Monoclinic PtCo5Ni2 from first principles

PtCo5Ni2 was modelled from RuCo5Ni2 (Pm; itself made from Co by substitution) by replacing Ru by Pt.

Structure relaxed by r2SCAN in the program VASP. Relaxed separately: PBEsol (VASP) and the machine-learned potential MACE-MPA-0.

Computing times, on virtual CPUs of a shared Intel Xeon server
Method | k-points | One run
r2SCAN (VASP) | 8×14×5 | not given
PBEsol (VASP) | 8×14×5 | not given
MACE-MPA-0 | n/a | under 1 s on 1 CPU
PBEsol+DMFT (w2dynamics) | 14×8×4 | 19 min on 16 CPUs
One run is the wall time to compute the 8-atom cell from scratch, at fixed geometry with those k-points, plus any analysis of its bands, orbitals and charges, which differs between methods. DMFT's k-points and times are for primitive cells, which can have fewer atoms, and one run covers its bands and all the iterations of its loop.

r2SCAN tends to overstate a metal's moments. The density of states is a broadened average over interpolated bands, and can be 20% or more from the value at the Fermi level itself. The spins were started parallel, and another order may lie lower.

The crystal is monoclinic (Pm). Its primitive cell in POSCAR format:
PtCo5Ni2
1.0
0 -0.0082 4.4037
2.5469 0 0
0 8.1322 0.0096
Co Ni Pt
5 2 1
Direct
0.1756 0.5 0.6318
0.6549 0 0.1137
0.3354 0 0.3796
0.6626 0 0.6351
0.3348 0 0.872
0.1667 0.5 0.1183
0.8365 0.5 0.8754
0.8335 0.5 0.3741

Property | r2SCAN | PBEsol | MACE-MPA-0
Formation energy (eV/atom) | −0.034 | −0.002 | −0.003
Spin moment per atom (μB) | 1.39 | 1.26 | n/a
Volume per atom (Å³) | 11.40 | 11.11 | 11.66
Bulk modulus (GPa) | n/a | n/a | 218
Density of states at E_F (states/eV per atom) | 0.63 | 0.90 | n/a

It has no band gap in r2SCAN, and the states at the Fermi level are mainly Co d and Ni d. Dynamical mean-field theory (PBEsol+DMFT in w2dynamics; U = 7.3 eV and J = 0.88 eV on Co d; U = 8.5 eV and J = 0.93 eV on Ni d) describes the paramagnet at 600 K. Such results depend on U and J. The paramagnet is a metal whose quasiparticles are damped, so its mass enhancement is rough. It has a mass enhancement of 2.5 and unscreened d moments of up to 1.1 μB.

At 0 K, MACE-MPA-0 finds no imaginary vibration in a supercell of 64 atoms.